Relaxed structures: BaAg2MnS4

In BaAg2MnS4, every S atom was replaced by O, Se or Te. Each began in the structure of BaAg2MnS4, and the atoms and the lattice relaxed within its symmetry.

BaAg2MnS4 (I222), spin-polarized, relaxed in r2SCAN (VASP):
{"group": "I222", "cell": {"a": 6.317, "b": 7.127, "c": 8.126}, "sites": [["Ag", "4i", 0, 0, 0.3083], ["Ba", "2b", 0, 0.5, 0.5], ["Mn", "2d", 0, 0.5, 0], ["S", "8k", 0.1801, 0.302, 0.166]]}

BaAg2MnO4 (I222), spin-polarized, relaxed in r2SCAN (VASP):
{"group": "I222", "cell": {"a": 5.599, "b": 6.136, "c": 7.035}, "sites": [["Ag", "4i", 0, 0, 0.2892], ["Ba", "2b", 0, 0.5, 0.5], ["Mn", "2d", 0, 0.5, 0], ["O", "8k", 0.1663, 0.3094, 0.1413]]}

BaAg2MnSe4 (I222), spin-polarized, relaxed in r2SCAN (VASP):
{"group": "I222", "cell": {"a": 6.706, "b": 7.463, "c": 8.278}, "sites": [["Ag", "4i", 0, 0, 0.3078], ["Ba", "2b", 0, 0.5, 0.5], ["Mn", "2d", 0, 0.5, 0], ["Se", "8k", 0.1876, 0.2959, 0.1679]]}

BaAg2MnTe4 (I222), spin-polarized, relaxed in r2SCAN (VASP):
{"group": "I222", "cell": {"a": 7.413, "b": 7.856, "c": 8.799}, "sites": [["Ag", "4i", 0, 0, 0.2524], ["Ba", "2d", 0, 0.5, 0], ["Mn", "2b", 0, 0.5, 0.5], ["Te", "8k", 0.198, 0.2945, 0.3268]]}

BaAg2MnSe4 (I222), held on the lattice of BaAg2MnS4, spin-polarized, relaxed in PBEsol (VASP):
{"group": "I222", "cell": {"a": 6.086, "b": 7.119, "c": 7.955}, "sites": [["Ag", "4i", 0, 0, 0.3294], ["Ba", "2b", 0, 0.5, 0.5], ["Mn", "2d", 0, 0.5, 0], ["Se", "8k", 0.1729, 0.2844, 0.1676]]}

BaAg2MnSe4 (I222), held on the lattice of BaAg2MnS4, spin-polarized, relaxed in r2SCAN (VASP):
{"group": "I222", "cell": {"a": 6.315, "b": 7.128, "c": 8.126}, "sites": [["Ag", "4i", 0, 0, 0.327], ["Ba", "2b", 0, 0.5, 0.5], ["Mn", "2d", 0, 0.5, 0], ["Se", "8k", 0.1788, 0.2857, 0.1693]]}
